Relaxed structures: HfZrCN

The amount of Bi in HfZrCN was varied, by putting it in place of one Zr atom in cells of 28 and 16 atoms. In each cell the atoms and the lattice relaxed.

Bi substituting for Zr in HfZrCN (R3m), 14.3% Bi, relaxed in PBE (Quantum ESPRESSO):
{"group": "R3", "cell": {"a": 8.724, "c": 16.189}, "sites": [["Bi", "3a", 0, 0, 0.2079], ["C", "3a", 0, 0, 0.4622], ["C", "9b", 0.0505, 0.8024, 0.127], ["C", "9b", 0.1431, 0.4291, 0.4631], ["Hf", "3a", 0, 0, 0.7156], ["Hf", "9b", 0.052, 0.8132, 0.3812], ["Hf", "9b", 0.1444, 0.4264, 0.7151], ["N", "3a", 0, 0, 0.966], ["N", "9b", 0.046, 0.8086, 0.6326], ["N", "9b", 0.129, 0.4131, 0.9705], ["Zr", "9b", 0.0455, 0.8107, 0.8803], ["Zr", "9b", 0.1434, 0.4326, 0.2129]]}

Bi substituting for Zr in HfZrCN (R3m), 25% Bi, relaxed in PBE (Quantum ESPRESSO):
{"group": "R3m", "cell": {"a": 6.64, "c": 16.297}, "sites": [["Bi", "3a", 0, 0, 0.9936], ["C", "3a", 0, 0, 0.2482], ["C", "9b", 0.0095, 0.5047, 0.2462], ["Hf", "3a", 0, 0, 0.5004], ["Hf", "9b", 0.1676, 0.3353, 0.8337], ["N", "3a", 0, 0, 0.7517], ["N", "9b", 0.1765, 0.3531, 0.0897], ["Zr", "9b", 0.0012, 0.5006, 0.9992]]}
